Relaxed structures: Pb2ZrTiO6

In Pb2ZrTiO6, every Ti atom was replaced by Nb, Sn or Hf. Each began in the structure of Pb2ZrTiO6, and the atoms and the lattice relaxed within its symmetry.

Pb2ZrHfO6 (I4mm), unstable to distortion according to a learned potential, relaxed in PBE (VASP) (doubtful):
{"group": "I4mm", "cell": {"a": 5.879, "c": 8.527}, "sites": [["Hf", "2a", 0, 0, 0.7781], ["O", "2a", 0, 0, 0.0108], ["O", "2a", 0, 0, 0.513], ["O", "8c", 0.2488, 0.2488, 0.7453], ["Pb", "4b", 0, 0.5, 0.0641], ["Zr", "2a", 0, 0, 0.279]]}

Pb2ZrHfO6 (I4mm), held on the lattice of Pb2ZrTiO6, relaxed in PBE (VASP):
{"group": "I4mm", "cell": {"a": 5.701, "c": 8.661}, "sites": [["Hf", "2a", 0, 0, 0.7847], ["O", "2a", 0, 0, 0.0121], ["O", "2a", 0, 0, 0.5151], ["O", "8c", 0.249, 0.249, 0.7426], ["Pb", "4b", 0, 0.5, 0.0607], ["Zr", "2a", 0, 0, 0.2864]]}
